Relaxed structures: InGaAl2Se6

One point defect at a time was put into InGaAl2Se6: Se vacancy (site 1 of 2); In interstitial; H interstitial. The perfect cell has 30 atoms. Its lattice was held, and the atoms relaxed.

InGaAl2Se6 (R3), relaxed in r2SCAN (VASP):
{"group": "R3", "cell": {"a": 6.559, "c": 17.704}, "sites": [["Al", "3a", 0, 0, 0.3465], ["Al", "3a", 0, 0, 0.8512], ["Ga", "3a", 0, 0, 0.6483], ["In", "3a", 0, 0, 0.142], ["Se", "9b", 0.0284, 0.6763, 0.9203], ["Se", "9b", 0.0515, 0.358, 0.417]]}

A neutral Se vacancy (site 1 of 2) in InGaAl2Se6 (R3), 30-atom cell, relaxed in r2SCAN (VASP):
29
Lattice="-6.5594 0 0 3.2797 5.6806 0 0 0 -17.7043" pbc="T T T"
Ga 0.189 3.623 -17.372
Se -5.148 1.623 -16.35
Se 1.322 5.661 -16.411
Se -2.085 3.509 -16.311
Al -3.034 5.424 -14.998
In -3.048 1.556 -14.45
Se -3.995 3.762 -13.367
Se -0.676 1.382 -13.271
Se -1.016 5.36 -13.131
Al 0.348 3.448 -12.683
Ga -0.927 0.249 -10.592
Se 0.921 2.403 -10.417
Se -2.3 3.885 -10.392
Al -3.609 2.522 -8.943
In -0.354 3.985 -8.59
Se -4.519 0.551 -7.476
Se -1.524 1.937 -7.401
Se 2.041 3.975 -7.272
Al -0.132 0.2 -6.153
Ga -3.317 1.949 -5.493
Se -2.239 4.046 -4.566
Se 0.945 1.842 -4.498
Se -2.059 0.058 -4.446
Al -0.007 3.829 -3.284
In -3.21 5.626 -2.482
Se -1.009 2.139 -1.527
Se 2.034 3.532 -1.535
Se -0.769 5.459 -1.496
Al -3.147 1.786 -0.262

A neutral Se vacancy (site 1 of 2) in InGaAl2Se6 (R3), 30-atom cell, relaxed in LDA (CP2K):
29
Lattice="-6.5041 0 0 3.252 5.6327 0 0 0 -17.4931" pbc="T T T"
Ga 0.156 3.631 -17.158
Se -1.979 0.024 -16.192
Se -5.129 1.649 -16.134
Se -2.11 3.5 -16.093
Al -3.053 5.425 -14.814
In -3.079 1.605 -14.246
Se -0.727 1.394 -13.071
Se -4.01 3.81 -13.138
Se -1.099 5.383 -12.941
Al 0.263 3.47 -12.482
Ga -0.897 0.161 -10.5
Se 0.937 2.316 -10.303
Se -2.213 3.818 -10.334
Al -3.51 2.427 -8.892
In -0.293 3.904 -8.5
Se -4.432 0.506 -7.408
Se -1.471 1.867 -7.346
Se 2.094 3.869 -7.192
Al -0.08 0.156 -6.088
Ga -3.272 1.939 -5.472
Se -2.198 4.007 -4.517
Se -2.012 0.047 -4.409
Se 0.957 1.8 -4.444
Al 0.013 3.796 -3.258
In -3.188 5.592 -2.458
Se -1.003 2.148 -1.504
Se 1.997 3.518 -1.516
Se -0.762 5.417 -1.466
Al -3.135 1.792 -0.252

A neutral In interstitial in InGaAl2Se6 (R3), 30-atom cell, spin-polarized, relaxed in r2SCAN (VASP):
31
Lattice="-6.5594 0 0 3.2797 5.6806 0 0 0 -17.7043" pbc="T T T"
Se -2.132 0.118 -16.346
Se -5.391 1.787 -16.346
Se -2.316 3.775 -16.346
Al 0 0 -14.888
In 0 3.787 -14.866
In -3.28 1.894 -14.435
Se -0.887 1.803 -13.163
Se 2.162 4.011 -13.163
Se -1.275 5.547 -13.163
Al 0 3.787 -11.675
Ga 0 0 -11.285
Se 1.062 2.032 -10.224
Se -2.051 3.745 -10.224
Se 0.989 5.584 -10.224
Al -3.28 1.894 -9.066
In 0 3.787 -8.274
Se -4.383 0.296 -7.336
Se -1.345 1.737 -7.336
Se -4.111 3.647 -7.336
Al 0 0 -6.151
Ga -3.28 1.894 -5.56
Se 0.956 1.781 -4.538
Se -2.215 3.962 -4.538
Se 1.259 5.618 -4.538
Al 0 3.787 -3.44
In 0 0 -2.574
Se -1.228 2.153 -1.689
Se 2.029 3.541 -1.689
Se -0.802 5.668 -1.689
Al -3.28 1.894 -0.272
Ga 0 3.787 -0.22

A neutral In interstitial in InGaAl2Se6 (R3), 30-atom cell, spin-polarized, relaxed in PBEsol (GPAW):
31
Lattice="-6.541 0 0 3.2705 5.6647 0 0 0 -17.6089" pbc="T T T"
Se -2.118 0.107 -16.287
Se -5.389 1.781 -16.287
Se -2.304 3.777 -16.287
Al 0 0 -14.791
In 0 3.776 -14.772
In -3.27 1.888 -14.385
Se -0.894 1.782 -13.08
Se 2.174 3.999 -13.08
Se -1.28 5.548 -13.08
Al 0 3.776 -11.627
Ga 0 0 -11.232
Se 1.047 2.026 -10.163
Se -2.039 3.745 -10.163
Se 0.992 5.558 -10.163
Al -3.27 1.888 -9.02
In 0 3.776 -8.214
Se -4.365 0.302 -7.299
Se -1.35 1.734 -7.299
Se -4.097 3.629 -7.299
Al 0 0 -6.115
Ga -3.27 1.888 -5.518
Se 0.948 1.763 -4.508
Se -2.217 3.962 -4.508
Se 1.269 5.604 -4.508
Al 0 3.776 -3.412
In 0 0 -2.536
Se -1.239 2.158 -1.7
Se 2.021 3.513 -1.7
Se -0.782 5.659 -1.7
Al -3.27 1.888 -0.243
Ga 0 3.776 -0.205

A neutral In interstitial in InGaAl2Se6 (R3), 30-atom cell, spin-polarized, relaxed in LDA (CP2K):
31
Lattice="-6.5041 0 0 3.252 5.6327 0 0 0 -17.4931" pbc="T T T"
Se -2.105 0.11 -16.179
Se -5.356 1.768 -16.179
Se -2.295 3.754 -16.179
Al 0 0 -14.702
In 0 3.755 -14.675
In -3.252 1.878 -14.285
Se -0.888 1.769 -12.992
Se 2.164 3.979 -12.992
Se -1.276 5.517 -12.992
Al 0 3.755 -11.556
Ga 0 0 -11.147
Se 1.04 2.015 -10.099
Se -2.027 3.724 -10.099
Se 0.987 5.526 -10.099
Al -3.252 1.878 -8.968
In 0 3.755 -8.161
Se -4.341 0.305 -7.25
Se -1.346 1.721 -7.25
Se -4.069 3.607 -7.25
Al 0 0 -6.08
Ga -3.252 1.878 -5.478
Se 0.944 1.751 -4.478
Se -2.207 3.939 -4.478
Se 1.263 5.575 -4.478
Al 0 3.755 -3.404
In 0 0 -2.512
Se -1.232 2.154 -1.683
Se 2.003 3.489 -1.683
Se -0.771 5.623 -1.683
Al -3.252 1.878 -0.243
Ga 0 3.755 -0.208

A neutral H interstitial in InGaAl2Se6 (R3), 30-atom cell, relaxed in r2SCAN (VASP):
31
Lattice="-6.5594 0 0 3.2797 5.6806 0 0 0 -17.7043" pbc="T T T"
Ga -0.224 3.743 -17.113
Se -2.499 3.701 -16.252
Se -2.284 0.17 -16.181
Se -5.354 1.799 -16.238
Al -0.066 0.058 -14.976
In -3.363 1.91 -14.249
Se -0.91 1.787 -13.228
Se 2.107 4.102 -13.235
Se -1.412 5.535 -13.226
Al -0.061 3.801 -11.981
Ga -0.055 0.009 -11.427
Se 1.013 2.059 -10.359
Se 0.914 5.581 -10.355
Se -2.093 3.74 -10.347
Al -3.336 1.895 -9.15
In -0.053 3.786 -8.393
Se -4.439 0.287 -7.368
Se -1.396 1.732 -7.38
Se -4.173 3.64 -7.361
Al 3.215 5.67 -6.144
Ga -3.311 1.865 -5.59
Se 0.907 1.816 -4.54
Se -2.247 3.934 -4.504
Se 1.208 5.624 -4.462
Al -0.075 3.784 -3.269
In -6.492 0.075 -2.575
Se -4.388 3.467 -1.74
Se -0.831 5.492 -1.451
Se -1.056 2.139 -1.412
H 1.361 4.019 -0.561
Al -3.245 1.776 -0.167

A neutral H interstitial in InGaAl2Se6 (R3), 30-atom cell, relaxed in LDA (CP2K):
31
Lattice="-6.5041 0 0 3.252 5.6327 0 0 0 -17.4931" pbc="T T T"
Ga -0.212 3.714 -16.912
Se -5.297 1.789 -16.055
Se -2.48 3.662 -16.059
Se -2.27 0.169 -15.992
Al -0.063 0.058 -14.809
In -3.334 1.898 -14.069
Se -0.896 1.764 -13.074
Se 2.09 4.08 -13.084
Se -1.411 5.49 -13.072
Al -0.064 3.77 -11.844
Ga -0.06 0.008 -11.283
Se 0.998 2.051 -10.238
Se -2.067 3.71 -10.222
Se 0.899 5.524 -10.23
Al -3.311 1.879 -9.048
In -0.055 3.752 -8.283
Se -4.401 0.293 -7.281
Se -1.397 1.712 -7.294
Se -4.133 3.596 -7.271
Al 3.186 5.618 -6.074
Ga -3.285 1.844 -5.507
Se 0.89 1.794 -4.489
Se -2.234 3.907 -4.449
Se 1.209 5.578 -4.397
Al -0.072 3.748 -3.228
In -6.436 0.07 -2.533
Se -4.35 3.422 -1.746
Se -1.037 2.137 -1.387
Se -0.816 5.432 -1.421
H 1.356 4.003 -0.545
Al -3.223 1.773 -0.172
